Computed properties of Bi2ScLuO6 (P3m1)

Bi2ScLuO6 was derived from La2YLuO6 (P3m1; itself made from La2O3 by substitution) by replacing Y by Sc, then replacing La by Bi.

How was it computed?
VASP relaxed the cell in PBE, with PBE PAW potentials (O, Sc_sv, Lu, Bi_d), a 520 eV cutoff, Gaussian smearing of 0.02 eV, at least 30 steps in each loop of a response to a field. That geometry also served for the hybrid HSEsol (VASP).

Computing times, on virtual CPUs of a shared server
Method | k-points | One run
PBE (VASP) | 8×8×2 | not given
r2SCAN (GPAW) | 8×8×2 | 7.8 min on 4 CPUs
HSEsol (VASP) | 4×4×1 | not given
One run is the wall time to compute the 10-atom cell from scratch, at fixed geometry with those k-points, plus any analysis of its bands, orbitals and charges, which differs between methods.

A machine-learned potential finds that this structure, once disturbed, distorts and gains at least 45 meV per atom. Spin-orbit coupling is left out of the properties listed below, though the crystal holds Bi.

What does the calculation predict?
Property | Method and value
Band gap (eV) | PBE gives 1.72, HSEsol gives 2.63
Formation energy (eV/atom) | PBE gives −2.221
Volume per atom (Å³) | PBE gives 14.04

In PBE the gap is direct; the valence edge is mainly O p. Local-orbital vdW-DF2 in the program SIESTA disagrees on the volume per atom, giving 15.08 Å³.

What is known of its stability?
At 0 K, the machine-learned potential SevenNet-l3i5 finds it unstable against strain.

Where are the atoms?
The crystal is trigonal (P3m1). Its primitive cell in JSON:
{"lattice_angstrom": [[0.0, 1.8359, -3.18], [0.0, 1.8359, 3.18], [12.022, 0.0, 0.0]], "species": ["O", "O", "O", "O", "O", "O", "Sc", "Bi", "Bi", "Lu"], "fractional": [[0.6667, 0.3333, 0.1748], [0.3333, 0.6667, 0.3147], [0.0, 0.0, 0.0065], [0.6667, 0.3333, 0.6698], [0.3333, 0.6667, 0.8043], [0.0, 0.0, 0.5171], [0.3333, 0.6667, 0.6287], [0.6667, 0.3333, 0.3848], [0.6667, 0.3333, 0.8737], [0.3333, 0.6667, 0.1257]]}